Crystal record: Mg2AlNO2 (Cmc21)

This crystal was built from Zn2AlNO2 (Cmc21) by replacing Zn by Mg.

How was it computed?
The geometry is from r2SCAN (our DFT code, 500 eV cutoff) under symmetry constraints. Values from the hybrid HSE06 (VASP), PBEsol (our DFT code) and the machine-learned potential SevenNet-l3i5 follow a separate relaxation.

Computing times, on virtual CPUs of a shared AMD EPYC server
Method | k-points | One run
r2SCAN (our DFT code) | 5×5×5 | 40 s on 1 CPU
PBEsol (our DFT code) | 5×5×5 | 28 s on 1 CPU
r2SCAN+D3(BJ) (our DFT code) | 5×5×5 | 19 s on 1 CPU
MS1 (VASP) | 5×5×5 | not given
PBE0 (VASP) | 3×3×3 | not given
HSE06 (VASP) | 3×3×3 | not given
SevenNet-l3i5 | n/a | under 1 s on 1 CPU
One run is the wall time to compute the 12-atom cell from scratch, at fixed geometry with those k-points, plus any analysis of its bands, orbitals and charges, which differs between methods. Semilocal runs correct the energies, forces and stresses of PBE0 (VASP) and HSE06 (VASP) for a coarse k-mesh, and a single run's time leaves them out.

The HSE06 k-mesh is coarse, which can put its gap about 0.05 eV off.

Where are the atoms?
data_Mg2AlNO2
_symmetry_space_group_name_H-M 'Cmc21'
_symmetry_Int_Tables_number 36
_cell_length_a 9.523
_cell_length_b 5.606
_cell_length_c 5.127
_cell_angle_alpha 90
_cell_angle_beta 90
_cell_angle_gamma 90
loop_
_atom_site_label
_atom_site_fract_x
_atom_site_fract_y
_atom_site_fract_z
N1 0 0.3544 0.3599
O1 0.3447 0.3247 0.3961
Al1 0 0.3449 0.002
Mg1 0.3365 0.3313 0.0017

Mg has 1 N at 2.01 and 3 O at 2.00 to 2.02 Å; Al has 2 N at 1.84 and 2 O at 1.84 Å.

What is known of its stability?
At 0 K, r2SCAN finds no imaginary vibration at the zone centre.

What does the calculation predict?
Property | r2SCAN | HSE06 | PBEsol | SevenNet-l3i5
Band gap (eV) | 3.51 | 4.32 | 2.80 | n/a
Formation energy (eV/atom) | −2.401 | −2.302 | −2.211 | −2.185
Volume per atom (Å³) | 11.40 | 11.38 | 11.48 | 11.79
Mean static permittivity | 6.7 | n/a | 7.2 | n/a
Bulk modulus (GPa) | n/a | n/a | 138 | 128
Harmonic-mean electron mass (m_e) | 0.327 | 0.326 | 0.303 | n/a

In r2SCAN the gap is nearly direct; the valence edge is mainly N p; the conduction edge is mainly Mg s and O s.